Relaxed structures: Rh3CuGa4

Films of Rh3CuGa4 with (100) faces were cut to different thicknesses. Each has the bulk's composition, and bare surfaces. Indices refer to the conventional cell of the ordered crystal (I4/mmm). On the tetragonal axes of the simpler crystal in which Cu and Rh aren't told apart, (100) is of the type {110}. The in-plane lattice was held at the bulk's, and all atoms relaxed.

Rh3CuGa4 (I4/mmm), relaxed in r2SCAN:
{"group": "I4/mmm", "cell": {"a": 4.041, "c": 13.319}, "sites": [["Cu", "2b", 0, 0, 0.5], ["Ga", "8g", 0, 0.5, 0.1264], ["Rh", "2a", 0, 0, 0], ["Rh", "4e", 0, 0, 0.2393]]}

The (100) surface of Rh3CuGa4 (I4/mmm), 4.0 Å film, relaxed in PBEsol:
16
Lattice="4.0251 0.0003 0 -0.0008 13.3037 0 0 0 15.0124" pbc="T T F"
Ga 0.001 2.163 6.177
Cu 2.014 0.847 6.308
Ga 0.001 5.163 6.301
Ga 0.001 11.354 6.292
Rh 2.014 3.665 6.485
Rh 2.014 9.684 6.51
Ga 0.001 8.131 6.788
Rh 2.014 6.554 7.201
Rh 0.002 0.097 7.811
Ga 2.013 11.824 8.224
Rh 0.001 2.986 8.528
Rh 0.001 10.271 8.502
Ga 2.014 1.488 8.711
Cu 0.001 5.804 8.705
Ga 2.014 8.601 8.72
Ga 2.014 4.488 8.835

The (100) surface of Rh3CuGa4 (I4/mmm), 4.0 Å film, relaxed in r2SCAN:
16
Lattice="4.0408 0.0003 0 -0.0009 13.3218 0 0 0 15.0124" pbc="T T F"
Ga 0.001 2.189 6.19
Cu 2.022 0.89 6.318
Ga 0.001 5.202 6.265
Ga 0.001 11.359 6.301
Rh 2.022 3.705 6.467
Rh 2.021 9.696 6.496
Ga 0.001 8.148 6.797
Rh 2.021 6.574 7.189
Rh 0.002 0.086 7.823
Ga 2.021 11.834 8.215
Rh 0.001 2.955 8.545
Rh 0.001 10.286 8.517
Ga 2.022 1.459 8.747
Cu 0.001 5.771 8.694
Ga 2.021 8.623 8.711
Ga 2.022 4.471 8.823

The (100) surface of Rh3CuGa4 (I4/mmm), 6.0 Å film, relaxed in PBEsol:
24
Lattice="4.0251 0.0003 0 -0.0008 13.3037 0 0 0 17.0239" pbc="T T F"
Ga 0.002 1.689 6.406
Ga 0.002 4.962 6.433
Ga 0.002 8.317 6.42
Ga 0.001 11.618 6.394
Rh 2.014 3.315 6.538
Rh 2.014 9.962 6.507
Cu 2.015 0.04 6.628
Rh 2.014 6.636 6.771
Rh 0.002 -0.001 8.512
Ga 2.015 1.674 8.544
Rh 0.002 3.191 8.525
Ga 2.014 4.854 8.523
Cu 0.002 6.651 8.512
Ga 2.014 8.449 8.501
Rh 0.002 10.111 8.499
Ga 2.014 11.629 8.479
Rh 2.014 6.667 10.253
Cu 2.014 13.262 10.396
Rh 2.014 3.341 10.516
Rh 2.014 9.987 10.486
Ga 0.002 1.685 10.63
Ga 0.002 4.986 10.604
Ga 0.002 8.341 10.591
Ga 0.001 11.614 10.618

The (100) surface of Rh3CuGa4 (I4/mmm), 8.0 Å film, relaxed in PBEsol:
32
Lattice="4.0251 0.0003 0 -0.0008 13.3037 0 0 0 19.0354" pbc="T T F"
Ga 0.003 1.562 6.448
Ga 0.002 4.861 6.382
Ga 0.002 8.441 6.382
Ga 0.002 11.74 6.448
Rh 2.015 3.122 6.522
Rh 2.015 10.181 6.522
Cu 2.015 0 6.68
Rh 2.015 6.651 6.674
Ga 2.015 4.844 8.364
Cu 0.002 6.651 8.409
Ga 2.015 8.459 8.364
Rh 0.002 3.188 8.547
Rh 0.002 10.115 8.547
Ga 2.015 1.646 8.588
Ga 2.014 11.657 8.588
Rh 0.003 -0.001 8.806
Rh 2.015 6.651 10.229
Ga 0.002 5.005 10.447
Ga 0.002 8.298 10.447
Rh 2.015 3.463 10.489
Rh 2.015 9.84 10.489
Cu 2.015 -0.001 10.626
Ga 0.003 1.807 10.671
Ga 0.002 11.496 10.671
Rh 0.003 -0.001 12.361
Cu 0.002 6.651 12.355
Rh 0.002 3.529 12.513
Rh 0.002 9.773 12.513
Ga 2.015 5.089 12.587
Ga 2.015 8.214 12.587
Ga 2.015 1.79 12.654
Ga 2.014 11.513 12.654

The (100) surface of Rh3CuGa4 (I4/mmm), 8.0 Å film, relaxed in r2SCAN:
32
Lattice="4.0408 0.0003 0 -0.0009 13.3218 0 0 0 19.0354" pbc="T T F"
Ga 0.003 1.539 6.448
Ga 0.002 4.842 6.391
Ga 0.002 8.479 6.391
Ga 0.002 11.781 6.448
Rh 2.023 3.08 6.508
Rh 2.022 10.241 6.508
Cu 2.023 0 6.671
Rh 2.023 6.66 6.663
Ga 2.023 4.836 8.342
Ga 2.022 8.485 8.342
Cu 0.002 6.66 8.386
Rh 0.002 3.189 8.542
Rh 0.002 10.131 8.542
Ga 2.023 1.643 8.598
Ga 2.022 11.678 8.598
Rh 0.003 -0.001 8.831
Rh 2.023 6.66 10.204
Ga 0.002 5.017 10.438
Ga 0.002 8.303 10.438
Rh 2.023 3.47 10.493
Rh 2.022 9.85 10.493
Cu 2.023 -0.001 10.649
Ga 0.003 1.824 10.694
Ga 0.002 11.496 10.694
Rh 0.003 -0.001 12.372
Cu 0.002 6.66 12.365
Rh 0.002 3.58 12.527
Rh 0.002 9.741 12.527
Ga 2.023 1.818 12.645
Ga 2.023 5.12 12.588
Ga 2.022 8.2 12.588
Ga 2.022 11.503 12.645

The (100) surface of Rh3CuGa4 (I4/mmm), 10.1 Å film, relaxed in PBEsol:
40
Lattice="4.0251 0.0003 0 -0.0008 13.3037 0 0 0 21.0469" pbc="T T F"
Ga 0.003 5.042 6.272
Ga 0.003 8.26 6.272
Ga 0.003 1.766 6.4
Ga 0.002 11.536 6.4
Rh 2.016 3.435 6.507
Rh 2.015 9.867 6.506
Cu 2.016 0 6.617
Rh 2.015 6.651 6.701
Ga 2.016 1.71 8.445
Ga 2.015 11.593 8.444
Ga 2.015 4.935 8.479
Ga 2.015 8.367 8.478
Rh 0.003 -0.001 8.627
Rh 0.003 3.224 8.553
Cu 0.003 6.651 8.558
Rh 0.003 10.079 8.552
Cu 2.016 -0.001 10.523
Ga 0.003 1.709 10.524
Rh 2.016 3.455 10.524
Ga 0.003 4.968 10.524
Rh 2.015 6.651 10.523
Ga 0.003 8.334 10.523
Rh 2.015 9.847 10.523
Ga 0.002 11.593 10.523
Rh 0.003 -0.001 12.42
Rh 0.003 3.224 12.495
Cu 0.003 6.651 12.489
Rh 0.003 10.079 12.494
Ga 2.016 1.709 12.603
Ga 2.015 4.935 12.569
Ga 2.015 8.368 12.568
Ga 2.015 11.593 12.602
Rh 2.015 6.652 14.346
Cu 2.015 13.302 14.43
Rh 2.016 3.436 14.541
Rh 2.015 9.867 14.54
Ga 0.003 1.766 14.647
Ga 0.002 11.536 14.647
Ga 0.003 5.042 14.774
Ga 0.003 8.26 14.775

The (100) surface of Rh3CuGa4 (I4/mmm), 10.1 Å film, relaxed in r2SCAN:
40
Lattice="4.0408 0.0003 0 -0.0009 13.3218 0 0 0 21.0469" pbc="T T F"
Ga 0.003 5.046 6.267
Ga 0.003 8.274 6.268
Ga 0.003 1.761 6.397
Ga 0.002 11.559 6.397
Rh 2.023 3.43 6.483
Rh 2.023 9.89 6.483
Cu 2.024 0 6.599
Rh 2.023 6.66 6.691
Ga 2.023 1.713 8.436
Ga 2.023 11.607 8.436
Rh 0.003 3.229 8.543
Ga 2.023 4.935 8.466
Ga 2.023 8.385 8.465
Rh 0.002 10.092 8.542
Rh 0.003 -0.001 8.627
Cu 0.003 6.66 8.553
Cu 2.024 -0.001 10.523
Ga 0.003 1.717 10.524
Rh 2.023 3.46 10.524
Ga 0.003 4.974 10.524
Rh 2.023 6.66 10.523
Ga 0.003 8.346 10.523
Rh 2.023 9.861 10.523
Ga 0.002 11.603 10.523
Rh 0.003 -0.001 12.42
Rh 0.003 3.229 12.505
Cu 0.003 6.66 12.494
Rh 0.002 10.092 12.504
Ga 2.023 1.713 12.611
Ga 2.023 4.935 12.582
Ga 2.023 8.386 12.581
Ga 2.023 11.607 12.61
Rh 2.023 6.661 14.356
Cu 2.023 13.32 14.448
Ga 0.003 1.761 14.65
Rh 2.023 3.43 14.564
Rh 2.023 9.89 14.564
Ga 0.002 11.559 14.65
Ga 0.003 5.046 14.779
Ga 0.003 8.274 14.78
